Relaxed structures: WO3

The amount of Fe in WO3 was varied, by putting it in place of one W atom in cells of 32 and 16 atoms. In each cell the atoms and the lattice relaxed.

Fe substituting for W in WO3 (P4/nmm), 12.5% Fe, spin-polarized, relaxed in r2SCAN (VASP):
{"group": "I4mm", "cell": {"a": 10.593, "c": 7.833}, "sites": [["Fe", "2a", 0, 0, 0.7673], ["O", "2a", 0, 0, 0.5048], ["O", "2a", 0, 0, 0.9802], ["O", "4b", 0, 0.5, 0.0128], ["O", "8c", 0.1222, 0.1222, 0.7486], ["O", "8c", 0.1251, 0.1251, 0.2419], ["O", "8c", 0.2474, 0.2474, 0.4947], ["O", "16e", 0.1246, 0.3749, 0.7549], ["W", "2a", 0, 0, 0.2815], ["W", "4b", 0, 0.5, 0.2885], ["W", "8c", 0.2449, 0.2449, 0.721]]}

Fe substituting for W in WO3 (P4/nmm), 25% Fe, spin-polarized, relaxed in r2SCAN (VASP):
{"group": "I4mm", "cell": {"a": 7.454, "c": 7.774}, "sites": [["Fe", "2a", 0, 0, 0.271], ["O", "2a", 0, 0, 0.0141], ["O", "2a", 0, 0, 0.4868], ["O", "4b", 0, 0.5, 0.4947], ["O", "8d", 0, 0.2474, 0.251], ["O", "8d", 0, 0.2475, 0.7488], ["W", "2a", 0, 0, 0.7904], ["W", "4b", 0, 0.5, 0.2247]]}

Fe substituting for W in WO3 (P4/nmm), 25% Fe, spin-polarized, relaxed in PBEsol (VASP):
{"group": "I4mm", "cell": {"a": 7.477, "c": 7.653}, "sites": [["Fe", "2a", 0, 0, 0.2695], ["O", "2a", 0, 0, 0.0124], ["O", "2a", 0, 0, 0.4912], ["O", "4b", 0, 0.5, 0.4939], ["O", "8d", 0, 0.2469, 0.2508], ["O", "8d", 0, 0.2479, 0.7472], ["W", "2a", 0, 0, 0.7825], ["W", "4b", 0, 0.5, 0.2323]]}
